Computed properties of Pd2RhAl3 (P-3m1)

Pd2RhAl3 was built from RhAl (Pm-3m) by replacing 66.7% of the Rh by Pd in an ordered pattern.

Method
Structure relaxed by r2SCAN in the program VASP. Relaxed separately: the machine-learned potential PET-OMAD-S.

Computing times, on virtual CPUs of a shared Intel Xeon server
Method | k-points | One run
r2SCAN (VASP) | 10×10×7 | not given
LAK (VASP) | 10×10×7 | not given
TM (VASP) | 10×10×7 | not given
HSE06 (VASP) | 8×8×6 | not given
HSE12 (VASP) | 8×8×6 | not given
PET-OMAD-S | n/a | under 1 s on 1 CPU
PBEsol+DMFT (w2dynamics) | 12×12×8 | 4.7 min on 8 CPUs
One run is the wall time to compute the 6-atom cell from scratch, at fixed geometry with those k-points, plus any analysis of its bands, orbitals and charges, which differs between methods. HSE06 (VASP) takes its exact exchange from every second k-point along each axis. HSE12 (VASP) takes its exact exchange from every second k-point along each axis. DMFT's k-points and times are for primitive cells, which can have fewer atoms, and one run covers its bands and all the iterations of its loop.

The thermal expansion is from quasi-harmonic theory to first order, for the perfect crystal. Against 74 measured crystals, r2SCAN's mean coefficient was typically 10% off, and one time in ten 30% or more. PBEsol's was no worse, at 9% and 21%. The phonons were computed in supercells, with k-meshes of their own and a smearing of 0.3 eV. The learned potential's expansion is only a rough guide: typically 10% off PBEsol's, and at times a third or more. A metal's electrons add a small part, which the learned potential leaves out. The heat capacity is that of harmonic phonons and any free electrons at the static lattice, with the work of expansion. Against 65 measured crystals, the heat capacity in r2SCAN or PBEsol was typically 1.5% off, and one time in ten 5% or more.

Structure
The crystal is trigonal (P-3m1). Its primitive cell in extended XYZ format, in Å:
6
Lattice="3.0268 0 3.0268 0 3.0268 3.0268 -3.0334 -3.0334 3.0334" pbc="T T T"
Al -1.519 -1.519 4.546
Al 1.497 1.497 4.557
Al -1.501 -1.501 1.501
Pd -0.007 -0.007 0.007
Pd 0.002 0.002 6.051
Rh -0.002 -0.002 3.029

Stability
At 0 K, r2SCAN finds no imaginary vibration at the zone centre. Its r2SCAN energy of mixing from RhAl and PdAl in the Pm-3m structure is +38 meV/atom.

Properties
Property | r2SCAN | PET-OMAD-S
Formation energy (eV/atom) | −0.955 | −0.934
Volume per atom (Å³) | 13.90 | 13.74
Mean linear thermal expansion coefficient at 300 K (10⁻⁶/K) | 11.6 | 13.4
Heat capacity at constant pressure at 300 K (J/(K·mol of atoms)) | 23.8 | 23.6

It has no band gap in r2SCAN. It has none in HSE06 or HSE12 either. Dynamical mean-field theory (PBEsol+DMFT in w2dynamics; U = 4.5 eV and J = 0.67 eV on Rh d) describes the paramagnet at 600 K. Such results depend on U and J. The paramagnet is a Fermi liquid. It has a mass enhancement of 1.0 and no large unscreened d moment.